Relaxed structures: MnFe2Pt2Ni5

In MnFe2Pt2Ni5, every Ni atom was replaced by Co or Pd. Each began in the structure of MnFe2Pt2Ni5, and the atoms and the lattice relaxed within its symmetry.

MnFe2Pt2Ni5 (P4/mmm), spin-polarized, relaxed in r2SCAN (VASP):
{"group": "P4/mmm", "cell": {"a": 2.65, "c": 17.491}, "sites": [["Fe", "2g", 0, 0, 0.0948], ["Mn", "1b", 0, 0, 0.5], ["Ni", "1c", 0.5, 0.5, 0], ["Ni", "2h", 0.5, 0.5, 0.1881], ["Ni", "2h", 0.5, 0.5, 0.4004], ["Pt", "2g", 0, 0, 0.2949]]}

MnFe2Pt2Co5 (P4/mmm), spin-polarized, relaxed in PBEsol (VASP):
{"group": "P4/mmm", "cell": {"a": 2.781, "c": 15.134}, "sites": [["Co", "1c", 0.5, 0.5, 0], ["Co", "2h", 0.5, 0.5, 0.1818], ["Co", "2h", 0.5, 0.5, 0.4105], ["Fe", "2g", 0, 0, 0.0937], ["Mn", "1b", 0, 0, 0.5], ["Pt", "2g", 0, 0, 0.297]]}

MnFe2Pt2Pd5 (P4/mmm), spin-polarized, relaxed in PBEsol (VASP):
{"group": "P4/mmm", "cell": {"a": 2.718, "c": 18.987}, "sites": [["Fe", "2g", 0, 0, 0.0957], ["Mn", "1b", 0, 0, 0.5], ["Pd", "1c", 0.5, 0.5, 0], ["Pd", "2h", 0.5, 0.5, 0.1892], ["Pd", "2h", 0.5, 0.5, 0.4036], ["Pt", "2g", 0, 0, 0.2964]]}

MnFe2Pt2Pd5 (P4/mmm), held on the lattice of MnFe2Pt2Ni5, spin-polarized, relaxed in r2SCAN (VASP):
{"group": "P4/mmm", "cell": {"a": 2.647, "c": 17.527}, "sites": [["Fe", "2g", 0, 0, 0.095], ["Mn", "1b", 0, 0, 0.5], ["Pd", "1c", 0.5, 0.5, 0], ["Pd", "2h", 0.5, 0.5, 0.1875], ["Pd", "2h", 0.5, 0.5, 0.4044], ["Pt", "2g", 0, 0, 0.296]]}

MnFe2Pt2Pd5 (P4/mmm), held on the lattice of MnFe2Pt2Ni5, spin-polarized, relaxed in PBEsol (VASP):
{"group": "P4/mmm", "cell": {"a": 2.599, "c": 17.557}, "sites": [["Fe", "2g", 0, 0, 0.0956], ["Mn", "1b", 0, 0, 0.5], ["Pd", "1c", 0.5, 0.5, 0], ["Pd", "2h", 0.5, 0.5, 0.1893], ["Pd", "2h", 0.5, 0.5, 0.4075], ["Pt", "2g", 0, 0, 0.2986]]}
